ZrSiSe4 (P-4m2)

This crystal was modelled from ZrTiO4 (P-4m2; itself made from ZrO2 by substitution) by replacing O by Se, then replacing Ti by Si.

PBEsol: plane-wave DFT (VASP), gave the structure

Computing times, on virtual CPUs of a shared server
Method | k-points | One run
PBEsol (VASP) | 8×8×6 | 87 s on 1 CPU
One run is the wall time to compute the 6-atom cell from scratch, at fixed geometry with those k-points, plus any analysis of its bands, orbitals and charges, which differs between methods.

A machine-learned potential finds that this structure, once disturbed, distorts and gains at least 184 meV per atom. The density of states is a broadened average over interpolated bands, and can be 20% or more from the value at the Fermi level itself.

The crystal is tetragonal (P-4m2). Its primitive cell in fractional coordinates:
a, b, c = 4.414, 4.414, 6.86 Å; α, β, γ = 90°, 90°, 90°
Se 0 0.5 0.3248
Se 0 0.5 0.8082
Se 0.5 0 0.6752
Se 0.5 0 0.1918
Si 0.5 0.5 0.5
Zr 0 0 0

Property | PBEsol
Formation energy (eV/atom) | −0.540
Volume per atom (Å³) | 22.27
Density of states at E_F (states/eV per atom) | 0.18

It has no band gap in PBEsol, and the states at the Fermi level are mainly Se p. The machine-learned potential PET-MAD-S 1.6 has no result, as its cell changes shape by over a third as it relaxes.